Hexagonal Mn3Pt12Al from first principles

The starting structure is that of Ti3Ni12Al (P-6m2), with Ti replaced by Mn, and Ni replaced by Pt.

VASP relaxed the atoms and the lattice in PBE, with PBE PAW potentials (Al, Mn_pv, Pt), a 520 eV cutoff, Gaussian smearing of 0.1 eV and 6×6×3 k-points along the computed cell's own vectors. The spins are collinear and spin–orbit coupling is left out, so no moment has an orbital part. An atom's moment is the part within a sphere round it, so the atoms' moments needn't add up to the cell's. In a test, such moments on V to Ni lay typically 0.2 to 0.4 μB from measured ordered moments. In a test, a search of spin orders like the one below ended with antiparallel spins for three in four known antiferromagnets, and with parallel ones for seven in eight ferromagnets.

Computing times, on virtual CPUs of a shared Intel Xeon server
Method | k-points | Work | Runs | Total CPU time
PBE (VASP) | 6×6×3 | 1 cell of 16 atoms, relaxed | 5 | 71 min
A total includes any relaxation, mostly from another method's geometry, and further runs for band edges, spin states, other properties or references, whose cells and meshes can differ.

The PBE formation energy is against the pure elements, each relaxed by the same method, and has no fitted corrections. In a test on known compounds, such values lay typically 0.05 eV per atom from measured enthalpies, and over 0.18 in one case of ten. It doesn't show whether the crystal is stable against other compounds.

The crystal is hexagonal, P-6m2 (No. 187), with a = 5.538 Å, c = 9.095 Å. These and the sites are of the conventional cell, and the computed one has 16 atoms.

Element | Site | Position | Spin moment in PBE (μB)
Al | 1f | 2/3, 1/3, 1/2 | −0.01
Mn | 1c | 1/3, 2/3, 0 | 3.76
Mn | 2g | 0, 0, 0.2481 | 3.65
Pt | 3k | 0.1665, 0.3330, 1/2 | 0.02
Pt | 3j | 0.3346, 0.1673, 0 | 0.04
Pt | 6n | 0.5002, 0.0004, 0.2511 | 0.04

Property | Method and value
Net spin moment of the 16-atom cell | PBE gives 11.73 μB
Formation energy | PBE gives −0.393 eV/atom
Volume | PBE gives 15.10 Å³ per atom

In PBE the state given has parallel spins, and no gap or one of under 0.1 eV. Its spins started with sizes of 4 μB on Mn. The crystal was first relaxed from a start with parallel spins, and two other patterns of signs were then tried at that geometry. The first state is the one given. The nearest other had antiparallel spins that don't cancel, with a net moment of 4.03 μB for this cell, and lay 76 meV per atom of Mn above it. An order that wasn't tried may lie lower. The relaxation kept the symmetry of the atoms and their starting spins. Any distortions of under 0.02 Å were then averaged out.